Relaxed structures: Cs6Cl5Br

The amount of Se in Cs6Cl5Br was varied, by putting it in place of one Cl atom (site 2 of 3) in cells of 24 and 12 atoms. In each cell the atoms and the lattice relaxed.

Se substituting for Cl (site 2 of 3) in Cs6Cl5Br (Cmmm), 10% Se, spin-polarized, relaxed in PBEsol (GPAW):
24
Lattice="0 0 -8.2179 -8.2262 0 0 4.1131 12.3563 0" pbc="T T T"
Cs -6.128 2.107 -8.21
Cs -2.098 2.107 -8.21
Cl -4.113 0.017 -6.163
Cl 0 4.113 -6.163
Cl -4.113 4.15 -6.163
Se -4.113 8.239 -6.163
Cl 0 8.207 -6.163
Br -4.113 12.341 -6.163
Cs -6.128 2.107 -4.117
Cs -2.098 2.107 -4.117
Cs -2.028 6.143 -4.081
Cs 2.028 6.143 -4.081
Cs -1.983 10.284 -4.078
Cs 1.983 10.284 -4.078
Cl -4.113 0.039 -2.054
Br 0 0.017 -2.054
Cl -4.113 4.133 -2.054
Cl 0 4.098 -2.054
Cl -4.113 8.224 -2.054
Cl 0 8.203 -2.054
Cs -2.028 6.143 -0.028
Cs 2.028 6.143 -0.028
Cs -1.983 10.284 -0.03
Cs 1.983 10.284 -0.03

Se substituting for Cl (site 2 of 3) in Cs6Cl5Br (Cmmm), 20% Se, spin-polarized, relaxed in PBEsol (GPAW):
12
Lattice="0 0 -4.0027 -8.3615 0 0 4.1807 12.5543 0" pbc="T T T"
Br 0 0.018 -2.001
Cl -4.181 0.066 -2.001
Cl 0 4.133 -2.001
Cl -4.181 4.185 -2.001
Cl 0 8.337 -2.001
Se -4.181 8.368 -2.001
Cs -6.227 2.14 0
Cs -2.134 2.14 0
Cs -2.012 6.183 0
Cs 2.012 6.183 0
Cs -1.964 10.51 0
Cs 1.964 10.51 0
